Relaxed structures: MgTe

In MgTe, a fraction x of the Te atoms was replaced by S. Every composition used one cell of 8 atoms with 4 of these sites, and the atoms and the lattice relaxed.

MgTe (P42/mnm), relaxed in SOGGA (VASP):
{"group": "P4_2/mnm", "cell": {"a": 7.732, "c": 4.633}, "sites": [["Mg", "4f", 0.1696, 0.1696, 0], ["Te", "4g", 0.1918, 0.8082, 0]]}

Mg4Te3S (Amm2), relaxed in HSE06 (VASP):
{"group": "Amm2", "cell": {"a": 4.469, "b": 10.892, "c": 10.456}, "sites": [["Mg", "2b", 0.5, 0, 0.3069], ["Mg", "2b", 0.5, 0, 0.6658], ["Mg", "4d", 0, 0.1608, 0.02], ["S", "2a", 0, 0, 0.1908], ["Te", "2a", 0, 0, 0.8144], ["Te", "4e", 0.5, 0.1926, 0.4911]]}

Mg4Te3S (Amm2), relaxed in PBEsol (VASP):
{"group": "Amm2", "cell": {"a": 4.479, "b": 10.846, "c": 10.381}, "sites": [["Mg", "2b", 0.5, 0, 0.3064], ["Mg", "2b", 0.5, 0, 0.6652], ["Mg", "4d", 0, 0.1609, 0.021], ["S", "2a", 0, 0, 0.1927], ["Te", "2a", 0, 0, 0.8137], ["Te", "4e", 0.5, 0.1937, 0.4899]]}

Mg4Te3S (Amm2), relaxed in r2SCAN (VASP):
{"group": "Amm2", "cell": {"a": 4.481, "b": 10.894, "c": 10.419}, "sites": [["Mg", "2b", 0.5, 0, 0.3073], ["Mg", "2b", 0.5, 0, 0.6651], ["Mg", "4d", 0, 0.1604, 0.0202], ["S", "2a", 0, 0, 0.1919], ["Te", "2a", 0, 0, 0.8134], ["Te", "4e", 0.5, 0.1937, 0.491]]}

Mg4Te3S (Amm2), relaxed in SOGGA (VASP):
{"group": "Amm2", "cell": {"a": 4.482, "b": 10.807, "c": 10.33}, "sites": [["Mg", "2b", 0.5, 0, 0.3062], ["Mg", "2b", 0.5, 0, 0.6647], ["Mg", "4d", 0, 0.1607, 0.0217], ["S", "2a", 0, 0, 0.1939], ["Te", "2a", 0, 0, 0.8132], ["Te", "4e", 0.5, 0.1945, 0.4892]]}

Mg2TeS (Cmmm), relaxed in HSE06 (VASP):
{"group": "Cmmm", "cell": {"a": 9.873, "b": 10.826, "c": 4.324}, "sites": [["Mg", "4g", 0.193, 0, 0], ["Mg", "4j", 0, 0.3469, 0.5], ["S", "4h", 0.1846, 0.5, 0.5], ["Te", "4i", 0, 0.1916, 0]]}

Mg2TeS (Cmmm), relaxed in PBEsol (VASP):
{"group": "Cmmm", "cell": {"a": 9.798, "b": 10.791, "c": 4.337}, "sites": [["Mg", "4g", 0.1935, 0, 0], ["Mg", "4j", 0, 0.3467, 0.5], ["S", "4h", 0.1859, 0.5, 0.5], ["Te", "4i", 0, 0.1923, 0]]}

Mg2TeS (Cmmm), relaxed in r2SCAN (VASP):
{"group": "Cmmm", "cell": {"a": 9.825, "b": 10.833, "c": 4.333}, "sites": [["Mg", "4g", 0.1926, 0, 0], ["Mg", "4j", 0, 0.3473, 0.5], ["S", "4h", 0.1856, 0.5, 0.5], ["Te", "4i", 0, 0.1928, 0]]}

Mg2TeS (Cmmm), relaxed in SOGGA (VASP):
{"group": "Cmmm", "cell": {"a": 9.747, "b": 10.76, "c": 4.342}, "sites": [["Mg", "4g", 0.1938, 0, 0], ["Mg", "4j", 0, 0.3469, 0.5], ["S", "4h", 0.1868, 0.5, 0.5], ["Te", "4i", 0, 0.1928, 0]]}

Mg4TeS3 (Amm2), relaxed in HSE06 (VASP):
{"group": "Amm2", "cell": {"a": 4.192, "b": 9.693, "c": 10.257}, "sites": [["Mg", "2b", 0.5, 0, 0.3247], ["Mg", "2b", 0.5, 0, 0.648], ["Mg", "4d", 0, 0.1827, 0.0197], ["S", "2a", 0, 0, 0.1932], ["S", "4e", 0.5, 0.1883, 0.4918], ["Te", "2a", 0, 0, 0.8112]]}

Mg4TeS3 (Amm2), relaxed in PBEsol (VASP):
{"group": "Amm2", "cell": {"a": 4.207, "b": 9.62, "c": 10.212}, "sites": [["Mg", "2b", 0.5, 0, 0.3241], ["Mg", "2b", 0.5, 0, 0.6477], ["Mg", "4d", 0, 0.1834, 0.0209], ["S", "2a", 0, 0, 0.1944], ["S", "4e", 0.5, 0.1897, 0.4906], ["Te", "2a", 0, 0, 0.8107]]}

Mg4TeS3 (Amm2), relaxed in r2SCAN (VASP):
{"group": "Amm2", "cell": {"a": 4.2, "b": 9.656, "c": 10.245}, "sites": [["Mg", "2b", 0.5, 0, 0.3248], ["Mg", "2b", 0.5, 0, 0.6476], ["Mg", "4d", 0, 0.1825, 0.0199], ["S", "2a", 0, 0, 0.1942], ["S", "4e", 0.5, 0.1891, 0.4916], ["Te", "2a", 0, 0, 0.8103]]}

Mg4TeS3 (Amm2), relaxed in SOGGA (VASP):
{"group": "Amm2", "cell": {"a": 4.213, "b": 9.567, "c": 10.176}, "sites": [["Mg", "2b", 0.5, 0, 0.3239], ["Mg", "2b", 0.5, 0, 0.6473], ["Mg", "4d", 0, 0.1838, 0.0217], ["S", "2a", 0, 0, 0.1953], ["S", "4e", 0.5, 0.1906, 0.49], ["Te", "2a", 0, 0, 0.8101]]}

MgS (P42/mnm), relaxed in HSE06 (VASP):
{"group": "P4_2/mnm", "cell": {"a": 6.829, "c": 4.054}, "sites": [["Mg", "4f", 0.1732, 0.1732, 0], ["S", "4g", 0.1879, 0.8121, 0]]}

MgS (P42/mnm), relaxed in PBEsol (VASP):
{"group": "P4_2/mnm", "cell": {"a": 6.802, "c": 4.064}, "sites": [["Mg", "4f", 0.1735, 0.1735, 0], ["S", "4g", 0.1885, 0.8115, 0]]}

MgS (P42/mnm), relaxed in SOGGA (VASP):
{"group": "P4_2/mnm", "cell": {"a": 6.782, "c": 4.066}, "sites": [["Mg", "4f", 0.1736, 0.1736, 0], ["S", "4g", 0.1889, 0.8111, 0]]}
